Relaxed structures: MgO

Shear strain was applied to MgO between [001] and [110]. The strain is the decrease of the right angle between them, in hundredths of a radian. Only the atoms relaxed in the strained cells.

MgO (Fm-3m), +1.5% shear strain between [001] and [110], relaxed in LDA (VASP):
{"group": "C2/m", "cell": {"a": 5.061, "b": 2.943, "c": 2.943, "beta": 124.69}, "sites": [["Mg", "2a", 0, 0, 0], ["O", "2d", 0, 0.5, 0.5]]}

MgO (Fm-3m), +1.5% shear strain between [001] and [110], relaxed in PBEsol+D3(BJ) (SIESTA):
{"group": "C2/m", "cell": {"a": 5.107, "b": 2.969, "c": 2.97, "beta": 124.69}, "sites": [["Mg", "2a", 0, 0, 0], ["O", "2d", 0, 0.5, 0.5]]}

MgO (Fm-3m), +3% shear strain between [001] and [110], relaxed in LDA (VASP):
{"group": "C2/m", "cell": {"a": 5.025, "b": 2.943, "c": 2.943, "beta": 124.11}, "sites": [["Mg", "2a", 0, 0, 0], ["O", "2d", 0, 0.5, 0.5]]}

MgO (Fm-3m), +3% shear strain between [001] and [110], relaxed in PBEsol+D3(BJ) (SIESTA):
{"group": "C2/m", "cell": {"a": 5.071, "b": 2.969, "c": 2.97, "beta": 124.11}, "sites": [["Mg", "2a", 0, 0, 0], ["O", "2d", 0, 0.5, 0.5]]}

MgO (Fm-3m), +4.5% shear strain between [001] and [110], relaxed in LDA (VASP):
{"group": "C2/m", "cell": {"a": 4.989, "b": 2.943, "c": 2.944, "beta": 123.54}, "sites": [["Mg", "2a", 0, 0, 0], ["O", "2d", 0, 0.5, 0.5]]}

MgO (Fm-3m), +4.5% shear strain between [001] and [110], relaxed in r2SCAN+D3(BJ) (our DFT code):
{"group": "C2/m", "cell": {"a": 5.016, "b": 2.958, "c": 2.959, "beta": 123.54}, "sites": [["Mg", "2a", 0, 0, 0], ["O", "2d", 0, 0.5, 0.5]]}

MgO (Fm-3m), +4.5% shear strain between [001] and [110], relaxed in PBEsol+D3(BJ) (SIESTA):
{"group": "C2/m", "cell": {"a": 5.034, "b": 2.969, "c": 2.97, "beta": 123.54}, "sites": [["Mg", "2a", 0, 0, 0], ["O", "2d", 0, 0.5, 0.5]]}
